Crystal record: BaMg2Tl (Fm-3m)

The starting structure is that of BaHg2Pb (Fm-3m), with Pb replaced by Tl and Hg replaced by Mg.

How was it computed?
VASP relaxed the cell in PBEsol, with PBE PAW potentials (Mg, Ba_sv_GW, Tl_d), a 520 eV cutoff, Gaussian smearing of 0.1 eV. A copy was also relaxed with the machine-learned potential PET-OMat-S.

Computing times, on virtual CPUs of a shared server
Method | k-points | One run
PBEsol (VASP) | 8×8×8 | not given
r2SCAN (GPAW) | 8×8×8 | 1.9 min on 2 CPUs
PET-OMat-S | n/a | under 1 s on 1 CPU
One run is the wall time to compute the 4-atom cell from scratch, at fixed geometry with those k-points, plus any analysis of its bands, orbitals and charges, which differs between methods.

The density of states is a broadened average over interpolated bands, and can be 20% or more from the value at the Fermi level itself.

Where are the atoms?
The crystal is cubic (Fm-3m). Its primitive cell in JSON:
{"lattice_angstrom": [[0.0, 3.8148, 3.8148], [3.8148, 0.0, 3.8148], [3.8148, 3.8148, 0.0]], "species": ["Mg", "Mg", "Ba", "Tl"], "fractional": [[0.25, 0.25, 0.25], [0.75, 0.75, 0.75], [0.5, 0.5, 0.5], [0.0, 0.0, 0.0]]}

What does the calculation predict?
Formation energy (eV/atom): PBEsol gives −0.150, PET-OMat-S gives −0.107
Volume per atom (Å³): PBEsol gives 27.76, PET-OMat-S gives 30.06
Bulk modulus (GPa): PBEsol gives 27, PET-OMat-S gives 22
Density of states at E_F (states/eV per atom): PBEsol gives 0.38
Shear modulus (GPa): PBEsol gives 13, PET-OMat-S gives 8
Debye temperature from elasticity (K): PBEsol gives 163, PET-OMat-S gives 129
Highest phonon at Γ (cm⁻¹): PBEsol gives 187, PET-OMat-S gives 176

It has no band gap in PBEsol. With 11×11×11 k-points in place of 8×8×8, PBEsol gives a density of states at E_F of 0.46 states/eV per atom.

What is known of its stability?
At 0 K, PBEsol finds no imaginary vibration at the zone centre, though PET-OMat-S finds a vibration that is very soft or unstable.